Relaxed structures: SnGeSb4Se4Te4

Sheets with different numbers of (100) layers were taken from layered SnGeSb4Se4Te4, stacked as in the bulk. Indices refer to the conventional cell of the ordered crystal (Cm). On the hexagonal axes of the simpler crystal in which Sn and Ge aren't told apart, (100) is of the type {0001}. Each sheet stands free in vacuum, and its atoms and in-plane lattice relaxed.

A sheet of SnGeSb4Se4Te4 (Cm), 1 layer, relaxed in rVV10:
14
Lattice="4.2238 0 0 0 7.3399 0 0 0 23.9767" pbc="T T F"
Te 2.112 3.575 6.415
Te 0 0.071 6.47
Ge 2.112 1.229 7.978
Sn 0 4.879 8.047
Se 0 2.418 10.303
Se 2.112 6.118 10.276
Sb 0 0.024 11.732
Sb 2.112 3.638 11.947
Te 2.112 1.208 13.895
Te 0 4.897 13.917
Sb 0 2.503 15.923
Sb 2.112 6.126 16.156
Se 2.112 3.692 17.495
Se 0 7.331 17.555

A sheet of SnGeSb4Se4Te4 (Cm), 2 layers, relaxed in rVV10:
28
Lattice="4.2413 0 0 0 7.3721 0 0 0 37.579" pbc="T T F"
Te 2.121 3.572 6.391
Te 0 0.057 6.45
Ge 2.121 1.217 7.95
Sn 0 4.881 8.017
Se 0 2.42 10.249
Se 2.121 6.136 10.235
Sb 0 0.005 11.705
Sb 2.121 3.648 11.85
Te 2.121 1.209 13.828
Te 0 4.906 13.842
Sb 0 2.492 15.866
Sb 2.121 6.148 16.028
Se 2.121 3.693 17.421
Se 0 7.368 17.468
Te 0 4.821 20.118
Te 2.121 1.286 20.16
Ge 0 2.458 21.66
Sn 2.121 6.122 21.756
Se 0 0 23.949
Se 2.121 3.646 23.965
Sb 2.121 1.25 25.4
Sb 0 4.882 25.595
Te 0 2.44 27.537
Te 2.121 6.136 27.554
Sb 2.121 3.738 29.571
Sb 0 0.008 29.785
Se 0 4.932 31.122
Se 2.121 1.213 31.174
